Cubic HfCrFeAl from first principles

The starting structure is a calculated one from the Open Quantum Materials Database.

How was it computed?
Our DFT code relaxed the cell in PBEsol, with our DFT code's soft PAW datasets, plane waves to 420 eV, Gaussian smearing of 0.02 eV. A copy was also relaxed with the machine-learned potential MACE-MPA-0 and r2SCAN (VASP).

Computing times, on virtual CPUs of a shared AMD EPYC server
Method | k-points | One run
PBEsol (our DFT code) | 9×9×9 | 32 s on 1 CPU
r2SCAN (VASP) | 9×9×9 | not given
mBEEF (VASP) | 9×9×9 | not given
HSE06 (VASP) | 5×5×5 | not given
MACE-MPA-0 | n/a | under 1 s on 1 CPU
PBEsol+DMFT (w2dynamics) | 10×10×10 | not given
One run is the wall time to compute the 4-atom cell from scratch, at fixed geometry with those k-points, plus any analysis of its bands, orbitals and charges, which differs between methods. DMFT's k-points and times are for primitive cells, which can have fewer atoms, and one run covers its bands and all the iterations of its loop.

Bulk HfCrFeAl was computed with parallel spins. At its relaxed geometry under PBEsol, one antiparallel start ends about 85 meV per magnetic atom higher, and no other order was tried.

What does the calculation predict?
Property | Method and value
Band gap (eV) | PBEsol gives 0.09, r2SCAN gives 0.91
Formation energy (eV/atom) | PBEsol gives −0.214, MACE-MPA-0 gives −0.166, r2SCAN gives −0.240
Spin moment per atom (μB) | PBEsol gives 0.75, r2SCAN gives 0.75
Volume per atom (Å³) | PBEsol gives 14.06, MACE-MPA-0 gives 14.40, r2SCAN gives 14.64
Bulk modulus (GPa) | PBEsol gives 166, MACE-MPA-0 gives 137, r2SCAN gives 134

The PBEsol gap is so narrow that the bands may be crossed or inverted. The hybrid HISS in our DFT code has no result, as its electronic state failed the program's own checks. Dynamical mean-field theory (PBEsol+DMFT in w2dynamics; U = 4.5 eV and J = 0.7 eV on Cr d; U = 6.6 eV and J = 0.82 eV on Fe d) describes the paramagnet at 600 K. Such results depend on U and J, and a gap is typically 0.6 eV off. The paramagnet is an insulator, whose states are 78% Cr and Fe d just below the gap and 85% just above. It has a gap of about 0.3 eV and unscreened d moments of up to 2.7 μB.

What is known of its stability?
At 0 K, PBEsol finds no imaginary vibration at the zone centre.

Where are the atoms?
{"space_group": "F-43m (No. 216)", "abc_angstrom": [6.081, 6.081, 6.081], "angles": [90, 90, 90], "sites": [["Al", "4b", 0, 0, 0.5], ["Cr", "4c", 0.25, 0.25, 0.25], ["Fe", "4d", 0.25, 0.25, 0.75], ["Hf", "4a", 0, 0, 0]]}